Relaxed structures: Sr3MgO

One point defect at a time was put into Sr3MgO: O vacancy; Sr vacancy. The perfect cell has 40 atoms. Its lattice was held, and the atoms relaxed.

A neutral O vacancy in Sr3MgO (Pm-3m), 40-atom cell, relaxed in r2SCAN (VASP):
{"group": "Pm-3m", "cell": {"a": 10.626}, "sites": [["Mg", "8g", 0.2493, 0.2493, 0.2493], ["O", "1b", 0.5, 0.5, 0.5], ["O", "3c", 0, 0.5, 0.5], ["O", "3d", 0, 0, 0.5], ["Sr", "6e", 0, 0, 0.2664], ["Sr", "6f", 0.2514, 0.5, 0.5], ["Sr", "12h", 0, 0.2541, 0.5]]}

A neutral O vacancy in Sr3MgO (Pm-3m), 40-atom cell, relaxed in PBEsol (VASP):
{"group": "Pm-3m", "cell": {"a": 10.497}, "sites": [["Mg", "8g", 0.2494, 0.2494, 0.2494], ["O", "1b", 0.5, 0.5, 0.5], ["O", "3c", 0, 0.5, 0.5], ["O", "3d", 0, 0, 0.5], ["Sr", "6e", 0, 0, 0.2648], ["Sr", "6f", 0.2512, 0.5, 0.5], ["Sr", "12h", 0, 0.2536, 0.5]]}

A neutral Sr vacancy in Sr3MgO (Pm-3m), 40-atom cell, relaxed in r2SCAN (VASP):
{"group": "P4/mmm", "cell": {"a": 10.626, "c": 10.626}, "sites": [["Mg", "4j", 0.2565, 0.2565, 0], ["Mg", "4k", 0.2483, 0.2483, 0.5], ["O", "2g", 0, 0, 0.2698], ["O", "2h", 0.5, 0.5, 0.251], ["O", "4i", 0, 0.5, 0.2474], ["Sr", "1b", 0, 0, 0.5], ["Sr", "1c", 0.5, 0.5, 0], ["Sr", "1d", 0.5, 0.5, 0.5], ["Sr", "2e", 0, 0.5, 0.5], ["Sr", "2f", 0, 0.5, 0], ["Sr", "8s", 0, 0.2395, 0.2376], ["Sr", "8t", 0.2469, 0.5, 0.2515]]}

A neutral Sr vacancy in Sr3MgO (Pm-3m), 40-atom cell, relaxed in PBEsol (VASP):
{"group": "P4/mmm", "cell": {"a": 10.497, "c": 10.497}, "sites": [["Mg", "4j", 0.2568, 0.2568, 0], ["Mg", "4k", 0.2478, 0.2478, 0.5], ["O", "2g", 0, 0, 0.2686], ["O", "2h", 0.5, 0.5, 0.2512], ["O", "4i", 0, 0.5, 0.2477], ["Sr", "1b", 0, 0, 0.5], ["Sr", "1c", 0.5, 0.5, 0], ["Sr", "1d", 0.5, 0.5, 0.5], ["Sr", "2e", 0, 0.5, 0.5], ["Sr", "2f", 0, 0.5, 0], ["Sr", "8s", 0, 0.2399, 0.2371], ["Sr", "8t", 0.2473, 0.5, 0.2517]]}
